Relaxed structures: WSSe

In a sheet of WSSe, one Se atom in 12 was replaced by P, Br or I. All runs used one cell of 36 atoms, in which the atoms and the in-plane lattice relaxed.

A sheet of WSSe, relaxed in PBEsol (VASP):
36
Lattice="9.6243 5.5566 0 -9.6243 5.5566 0 0 0 16.2662" pbc="T T F"
Se -1.604 0.926 6.512
Se 1.604 0.926 6.512
Se -6.416 3.704 6.512
Se -3.208 3.704 6.512
Se 0 3.704 6.512
Se 3.208 3.704 6.512
Se 6.416 3.704 6.512
Se -4.812 6.483 6.512
Se -1.604 6.483 6.512
Se 1.604 6.483 6.512
Se 4.812 6.483 6.512
Se 0 9.261 6.512
W -3.208 1.852 8.222
W 0 1.852 8.222
W 3.208 1.852 8.222
W -8.02 4.63 8.222
W -4.812 4.63 8.222
W -1.604 4.63 8.222
W 1.604 4.63 8.222
W 4.812 4.63 8.222
W 8.02 4.63 8.222
W -3.208 7.409 8.222
W 0 7.409 8.222
W 3.208 7.409 8.222
S -1.604 0.926 9.756
S 1.604 0.926 9.756
S -6.416 3.704 9.756
S -3.208 3.704 9.756
S 0 3.704 9.756
S 3.208 3.704 9.756
S 6.416 3.704 9.756
S -4.812 6.483 9.756
S -1.604 6.483 9.756
S 1.604 6.483 9.756
S 4.812 6.483 9.756
S 0 9.261 9.756

P substituting for Se in a sheet of WSSe, 1 in 12, relaxed in PBEsol (VASP):
36
Lattice="9.6069 5.5466 0 -9.6069 5.5466 0 0 0 16.2662" pbc="T T F"
Se -1.567 0.927 6.51
Se -6.424 3.725 6.51
Se -3.202 3.697 6.502
Se 0.014 3.667 6.51
Se 3.188 3.667 6.51
Se 6.404 3.697 6.502
Se -4.837 6.474 6.51
Se -1.601 6.471 6.495
Se 1.601 6.471 6.502
Se 4.803 6.471 6.495
Se 0.019 9.272 6.51
P 1.601 0.924 6.598
W 0.033 1.83 8.237
W 3.17 1.83 8.237
W -4.803 4.622 8.217
W -1.595 4.622 8.21
W 1.601 4.623 8.217
W 4.798 4.622 8.21
W 8.005 4.622 8.217
W -8.006 4.66 8.237
W -3.205 7.39 8.21
W -0.003 7.4 8.21
W 3.205 7.4 8.21
W 6.407 7.39 8.21
S -3.196 3.694 9.747
S 6.398 3.694 9.747
S -1.601 6.471 9.748
S 1.601 6.478 9.747
S 4.803 6.471 9.748
S 1.601 0.924 9.814
S -6.397 3.695 9.758
S 0.002 3.706 9.758
S 3.201 3.706 9.758
S -4.797 6.465 9.758
S 7.999 6.465 9.758
S -0.008 9.242 9.758

Br substituting for Se in a sheet of WSSe, 1 in 12, relaxed in PBEsol (VASP):
36
Lattice="9.61 5.5484 0 -9.61 5.5484 0 0 0 16.2662" pbc="T T F"
Br 1.602 0.925 6.405
Se -3.215 3.705 6.523
Se -0.01 3.707 6.499
Se 3.214 3.707 6.499
Se 6.418 3.705 6.523
Se -4.792 6.478 6.499
Se -1.602 6.473 6.511
Se 1.602 6.46 6.523
Se 4.805 6.473 6.511
Se 7.996 6.478 6.499
Se -0.002 9.234 6.499
Se 3.206 9.234 6.499
W -0.03 1.867 8.225
W 3.234 1.867 8.225
W -4.835 4.641 8.228
W -1.595 4.624 8.228
W 1.602 4.589 8.228
W 4.798 4.624 8.228
W 8.038 4.641 8.228
W -3.207 7.392 8.228
W -0.004 7.404 8.228
W 3.207 7.404 8.228
W 6.41 7.392 8.228
W 1.602 10.137 8.225
S 1.602 0.925 9.718
S -1.598 0.939 9.774
S -3.214 3.705 9.755
S -0.011 3.688 9.774
S 3.214 3.688 9.774
S 6.417 3.705 9.755
S -4.809 6.488 9.774
S -1.602 6.473 9.765
S 1.602 6.461 9.755
S 4.805 6.473 9.765
S 0.015 9.243 9.774
S 3.189 9.243 9.774

I substituting for Se in a sheet of WSSe, 1 in 12, relaxed in PBEsol (VASP):
36
Lattice="9.6308 5.5604 0 -9.6308 5.5604 0 0 0 16.2662" pbc="T T F"
I 1.605 0.927 6.163
Se -3.217 3.711 6.536
Se -0.021 3.736 6.509
Se 3.231 3.736 6.509
Se 6.427 3.711 6.536
Se -4.78 6.49 6.509
Se -1.605 6.487 6.531
Se 1.605 6.479 6.536
Se 4.815 6.487 6.531
Se 7.99 6.49 6.509
Se -0.015 9.235 6.509
Se 3.225 9.235 6.509
W -0.035 1.874 8.212
W 3.245 1.874 8.212
W -4.838 4.647 8.233
W -1.604 4.637 8.244
W 1.605 4.607 8.233
W 4.814 4.637 8.244
W 8.049 4.647 8.233
W -3.208 7.411 8.244
W -0.004 7.413 8.244
W 3.214 7.413 8.244
W 6.418 7.411 8.244
W 1.605 10.153 8.212
S 1.605 0.927 9.687
S -1.595 0.94 9.772
S -3.224 3.715 9.769
S -0.006 3.692 9.772
S 3.216 3.692 9.772
S 6.434 3.715 9.769
S -4.825 6.5 9.772
S -1.605 6.487 9.782
S 1.605 6.471 9.769
S 4.815 6.487 9.782
S 0.016 9.27 9.772
S 3.194 9.27 9.772
